Relaxed structures: WO2

Films of WO2 were cut with (110), (111) or (311) faces. Each has the bulk's composition, and bare surfaces. The in-plane lattice was held at the bulk's, and all atoms relaxed.

WO2 (Fm-3m), relaxed in r2SCAN:
{"group": "Fm-3m", "cell": {"a": 4.903}, "sites": [["O", "8c", 0.25, 0.25, 0.25], ["W", "4a", 0, 0, 0]]}

WO2 (Fm-3m), relaxed in PBEsol:
{"group": "Fm-3m", "cell": {"a": 4.884}, "sites": [["O", "8c", 0.25, 0.25, 0.25], ["W", "4a", 0, 0, 0]]}

The (110) surface of WO2 (Fm-3m), 13.8 Å film, relaxed in r2SCAN:
24
Lattice="3.4672 0 0 0 4.9034 0 0 0 25.1135" pbc="T T F"
O 0 1.297 6.355
O 0 3.607 6.355
W 1.734 2.452 6.683
W 0 0 7.968
O 1.734 1.211 8.255
O 1.734 3.692 8.255
O 0 1.237 9.852
O 0 3.667 9.852
W 1.734 2.452 10.098
W 0 0 11.535
O 1.734 1.207 11.759
O 1.734 3.697 11.759
O 0 1.245 13.354
O 0 3.658 13.354
W 1.734 2.452 13.578
W 0 0 15.016
O 1.734 1.215 15.262
O 1.734 3.688 15.262
O 0 1.241 16.859
O 0 3.663 16.859
W 1.734 2.452 17.145
W 0 0 18.43
O 1.734 1.155 18.759
O 1.734 3.748 18.759

The (110) surface of WO2 (Fm-3m), 13.8 Å film, relaxed in PBEsol:
24
Lattice="3.4535 0 0 0 4.8839 0 0 0 25.1135" pbc="T T F"
O 0 1.291 6.377
O 0 3.593 6.377
W 1.727 2.442 6.725
W 0 0 7.999
O 1.727 1.202 8.292
O 1.727 3.681 8.292
O 0 1.23 9.858
O 0 3.654 9.858
W 1.727 2.442 10.111
W 0 0 11.545
O 1.727 1.199 11.773
O 1.727 3.685 11.773
O 0 1.243 13.341
O 0 3.641 13.341
W 1.727 2.442 13.568
W 0 0 15.002
O 1.727 1.212 15.255
O 1.727 3.672 15.255
O 0 1.24 16.822
O 0 3.644 16.822
W 1.727 2.442 17.115
W 0 0 18.389
O 1.727 1.151 18.736
O 1.727 3.733 18.736

The (111) surface of WO2 (Fm-3m), 14.1 Å film, relaxed in r2SCAN:
15
Lattice="3.4672 0 0 -1.7336 3.0027 0 0 0 25.7165" pbc="T T F"
O 0 0 6.561
W 1.734 1.001 7.217
O 0 2.002 7.939
O 1.734 1.001 9.239
W 0 2.002 10.065
O 0 0 10.697
O 0 2.002 12.168
W 0 0 12.858
O 1.734 1.001 13.548
O 0 0 15.02
W 1.734 1.001 15.651
O 0 2.002 16.478
O 1.734 1.001 17.778
W 0 2.002 18.5
O 0 0 19.156

The (111) surface of WO2 (Fm-3m), 14.1 Å film, relaxed in PBEsol:
15
Lattice="3.4535 0 0 -1.7267 2.9908 0 0 0 25.7165" pbc="T T F"
O 0 0 6.616
W 1.727 0.997 7.221
O 0 1.994 7.985
O 1.727 0.997 9.262
W 0 1.994 10.078
O 0 0 10.71
O 0 1.994 12.183
W 0 0 12.858
O 1.727 0.997 13.534
O 0 0 15.006
W 1.727 0.997 15.638
O 0 1.994 16.455
O 1.727 0.997 17.731
W 0 1.994 18.495
O 0 0 19.101
